Orthorhombic BaZrGe2Si2 from first principles

The starting structure is that of CeGeSi (I4_1md), with Ce replaced by equal parts of Ba and Zr in one ordered arrangement.

We optimised the atoms and lattice with plane-wave PBE in GPAW, keeping the symmetry. For comparison we relaxed it with the machine-learned potential PET-OMAD-S.

Computing times, on virtual CPUs of a shared server
Method | k-points | One run
PBE (GPAW) | 9×9×9 | 2.5 min on 8 CPUs
PET-OMAD-S | n/a | under 1 s on 1 CPU
One run is the wall time to compute the 6-atom cell from scratch, at fixed geometry with those k-points, plus any analysis of its bands, orbitals and charges, which differs between methods.

A machine-learned potential finds that this structure, once disturbed, distorts and gains at least 65 meV per atom. The density of states is a broadened average over interpolated bands, and can be 20% or more from the value at the Fermi level itself.

Method | Formation energy (eV/atom) | Volume per atom (Å³) | Density of states at E_F (states/eV per atom)
PBE | −0.308 | 22.69 | 0.24
PET-OMAD-S | −0.393 | 21.63 | n/a

It has no band gap in PBE. With 12×12×12 k-points in place of 9×9×9, PBE gives a density of states at E_F of 0.28 states/eV per atom.

At 0 K, PET-OMAD-S finds it unstable, with imaginary vibration at the zone centre (down to 31i cm⁻¹).

The crystal is orthorhombic (Imm2). Its primitive cell in JSON:
{"lattice_angstrom": [[0.0, -3.9895, 0.0], [-3.8825, 0.0, 0.0], [1.9412, -1.9948, -8.7884]], "species": ["Si", "Si", "Ge", "Ge", "Zr", "Ba"], "fractional": [[0.4719, 0.5281, 0.0562], [0.7679, 0.7321, 0.4641], [0.6918, 0.3082, 0.6165], [0.9012, 0.5988, 0.1976], [0.3323, 0.1677, 0.3354], [0.0788, 0.9212, 0.8423]]}